Tetragonal TaRuCu2 from first principles

TaRuCu2 was derived from TaRuCo2 (P4/mmm; itself made from TaCo3 by substitution) by replacing Co by Cu.

How was it computed?
PBE: plane-wave DFT (VASP), gave the structure
PET-OMat-S: machine-learned potential, relaxed for itself

Computing times, on virtual CPUs of a shared server
Method | k-points | One run
PBE (VASP) | 10×10×10 | not given
MS2 (GPAW) | 10×10×10 | 2.2 min on 6 CPUs
PET-OMat-S | n/a | under 1 s on 1 CPU
One run is the wall time to compute the 4-atom cell from scratch, at fixed geometry with those k-points, plus any analysis of its bands, orbitals and charges, which differs between methods.

The plasma energy is the unscreened one, from the bands' slopes on the Fermi surface, which was sampled on a fine grid of its own, and not on the k-mesh. It is not the plasmon's energy, which is shifted by transitions between bands. Among metals that have been measured, Drude fits to optical data mostly come within 10% of such values for simple and noble metals. They are up to about 40% lower for transition metals and their compounds, and lower still for strongly correlated ones. The mean over directions is a root mean square. Spin-orbit coupling can matter with Ta: in tests on metals with 5d elements, it lowered the plasma energy by 5% typically and 17% at most. The product ρλ of resistivity and mean free path follows from the Fermi surface alone, which was sampled on a fine grid of its own, and not on the k-mesh. It assumes one mean free path λ for all electrons, and gives neither ρ nor λ by itself. The smaller it is, the less resistivity a thin film's or wire's surfaces add. As a guide to real films it is rough: among metals that have been measured, fits to resistivity against thickness match it for some, and are larger for most, at times tenfold. The mean over directions is a harmonic one, and can be far from the value in any one direction: here the values in the basal plane and along c differ by a factor of up to 2.1. Spin-orbit coupling can matter with Ta: in tests on W and Pt, it raised ρλ by 10 to 25%.

What does the calculation predict?
Property | Method and value
Formation energy (eV/atom) | PBE gives −0.020, PET-OMat-S gives −0.032
Volume per atom (Å³) | PBE gives 13.97, PET-OMat-S gives 13.89
Drude plasma energy (mean over directions), in eV | PBE gives 4.42
Resistivity times mean free path, ρλ (mean over directions), in 10⁻¹⁶ Ω m² | PBE gives 11.14

It has no band gap in PBE, and the states at the Fermi level are mainly Ta d and Cu d. SCAN in the program VASP has no result, as its relaxation didn't settle in 14 steps.

What is known of its stability?
At 0 K, PBE finds no imaginary vibration at the zone centre, though PET-OMat-S finds it unstable, with imaginary vibration in a supercell of 32 atoms (down to 30i cm⁻¹).

Where are the atoms?
Tetragonal, P4/mmm (No. 123), with a = 3.700 Å, c = 4.081 Å
Cu 2e (0, 1/2, 1/2)
Ru 1c (1/2, 1/2, 0)
Ta 1a (0, 0, 0)